Relaxed structures: W3VS7Se

In W3VS7Se, every V atom was replaced by Ti, Nb or Ta. Each began in the structure of W3VS7Se, and the atoms and the lattice relaxed within its symmetry.

W3NbS7Se (P3m1), relaxed in PBE+D3(BJ) (GPAW) (doubtful):
{"group": "P3m1", "cell": {"a": 3.204, "c": 24.187}, "sites": [["Nb", "1b", "1/3", "2/3", 0.623], ["S", "1b", "1/3", "2/3", 0.3102], ["S", "1b", "1/3", "2/3", 0.4389], ["S", "1b", "1/3", "2/3", 0.9428], ["S", "1c", "2/3", "1/3", 0.0615], ["S", "1c", "2/3", "1/3", 0.1902], ["S", "1c", "2/3", "1/3", 0.557], ["S", "1c", "2/3", "1/3", 0.6891], ["Se", "1b", "1/3", "2/3", 0.8078], ["W", "1b", "1/3", "2/3", 0.1258], ["W", "1c", "2/3", "1/3", 0.3745], ["W", "1c", "2/3", "1/3", 0.8792]]}

W3TaS7Se (P3m1), relaxed in PBE+D3(BJ) (GPAW):
{"group": "P3m1", "cell": {"a": 3.206, "c": 24.244}, "sites": [["S", "1b", "1/3", "2/3", 0.3099], ["S", "1b", "1/3", "2/3", 0.4382], ["S", "1b", "1/3", "2/3", 0.9432], ["S", "1c", "2/3", "1/3", 0.0618], ["S", "1c", "2/3", "1/3", 0.1901], ["S", "1c", "2/3", "1/3", 0.5569], ["S", "1c", "2/3", "1/3", 0.6889], ["Se", "1b", "1/3", "2/3", 0.8086], ["Ta", "1b", "1/3", "2/3", 0.6228], ["W", "1b", "1/3", "2/3", 0.1259], ["W", "1c", "2/3", "1/3", 0.374], ["W", "1c", "2/3", "1/3", 0.8797]]}

W3TaS7Se (P3m1), held on the lattice of W3VS7Se, relaxed in PBE+D3(BJ) (GPAW):
{"group": "P3m1", "cell": {"a": 3.168, "c": 24.083}, "sites": [["S", "1b", "1/3", "2/3", 0.309], ["S", "1b", "1/3", "2/3", 0.4392], ["S", "1b", "1/3", "2/3", 0.9441], ["S", "1c", "2/3", "1/3", 0.061], ["S", "1c", "2/3", "1/3", 0.1911], ["S", "1c", "2/3", "1/3", 0.5558], ["S", "1c", "2/3", "1/3", 0.6897], ["Se", "1b", "1/3", "2/3", 0.8076], ["Ta", "1b", "1/3", "2/3", 0.6227], ["W", "1b", "1/3", "2/3", 0.126], ["W", "1c", "2/3", "1/3", 0.3741], ["W", "1c", "2/3", "1/3", 0.8797]]}
